Trigonal KTlHg2Sb2 from first principles

KTlHg2Sb2 was built from CsTlZn2Sb2 (P-3m1) by replacing Zn by Hg, then replacing Cs by K.

How was it computed?
VASP relaxed the cell in PBEsol, with PBE PAW potentials (K_sv, Sb, Hg, Tl_d), a 450 eV cutoff, Gaussian smearing of 0.02 eV. A copy was also relaxed with the hybrid HSE06 (VASP) and the machine-learned potential MACE-MPA-0+D3(BJ).

Computing times, on virtual CPUs of a shared Intel Xeon server
Method | k-points | One run
PBEsol (VASP) | 6×6×3 | 41 s on 1 CPU
r2SCAN (VASP) | 6×6×3 | 1.9 min on 1 CPU
HSE06 (VASP) | 3×3×2 | 74 s on 8 CPUs
MACE-MPA-0+D3(BJ) | n/a | under 1 s on 1 CPU
One run is the wall time to compute the 6-atom cell from scratch, at fixed geometry with those k-points, plus any analysis of its bands, orbitals and charges, which differs between methods. Semilocal runs correct the energies, forces and stresses of HSE06 (VASP) for a coarse k-mesh, and a single run's time leaves them out.

Where are the atoms?
The crystal is trigonal (P-3m1). Its primitive cell in POSCAR format:
KTlHg2Sb2
1.0
4.8161 0 0
-2.408 4.1709 0
0 0 9.4809
Hg Sb K Tl
2 2 1 1
Direct
0.3333 0.6667 0.2509
0.6667 0.3333 0.7491
0.3333 0.6667 0.7257
0.6667 0.3333 0.2743
0 0 0
0 0 0.5

What does the calculation predict?
Property | PBEsol | HSE06 | MACE-MPA-0+D3(BJ)
Formation energy (eV/atom) | −0.162 | −0.212 | −0.151
Volume per atom (Å³) | 31.74 | 33.53 | 31.75
Bulk modulus (GPa) | 25 | n/a | 24
Shear modulus (GPa) | 13 | n/a | 11
Debye temperature from elasticity (K) | 135 | n/a | 124

It has no band gap in PBEsol. It has none in HSE06 either. VdW-DF2 in the program VASP disagrees on the volume per atom, giving 37.88 Å³. The hybrid r2SCANh in the program VASP has no result, as it ends with partly filled bands, in which exact exchange at long range can trap a run.

What is known of its stability?
At 0 K, PBEsol finds a vibration that is very soft or unstable, though vdW-DF2 in the program VASP finds no imaginary vibration at the zone centre.